TiTaAl4 (P2/m)

The starting structure is that of TiAl2 (Cmmm), with 1/2 of the Ti replaced by Ta in one ordered arrangement.

Method
We optimised the atoms and lattice with plane-wave LDA in VASP, keeping the symmetry. For comparison we relaxed it with the machine-learned potential PET-OMat-S.

Computing times, on virtual CPUs of a shared server
Method | k-points | One run
LDA (VASP) | 6×9×5 | 4.4 min on 1 CPU
r2SCAN (VASP) | 6×9×5 | 6.6 min on 2 CPUs
PET-OMat-S | n/a | under 1 s on 1 CPU
One run is the wall time to compute the 12-atom cell from scratch, at fixed geometry with those k-points, plus any analysis of its bands, orbitals and charges, which differs between methods.

The density of states is a broadened average over interpolated bands, and can be 20% or more from the value at the Fermi level itself.

Structure
The crystal is monoclinic (P2/m). Its primitive cell in extended XYZ format, in Å:
12
Lattice="6.3453 0 0.0228 0 3.9297 0 -2.3828 0 7.3738" pbc="T T T"
Al 0 0 0
Al 4.539 1.965 5.549
Al 1.976 1.965 6.736
Al 1.986 1.965 0.661
Al -1.191 0 3.687
Al -0.576 1.965 1.847
Al 3.152 1.965 3.074
Al 0.81 1.965 4.323
Ti 1.182 0 2.419
Ti 2.781 0 4.978
Ta -0.001 0 6.109
Ta 3.964 0 1.288

Properties
Method | Formation energy (eV/atom) | Volume per atom (Å³) | Bulk modulus (GPa) | Density of states within 0.4 eV of E_F (states/eV per atom)
LDA | −0.359 | 15.34 | n/a | 0.42
PET-OMat-S | −0.344 | 16.04 | 120 | n/a

It has no band gap in LDA, and the states at the Fermi level are mainly Ti d and Ta d. The force field EAM has no result, as it relaxes the parent to another structure.

Stability
At 0 K, PET-OMat-S finds no imaginary vibration in a supercell of 48 atoms.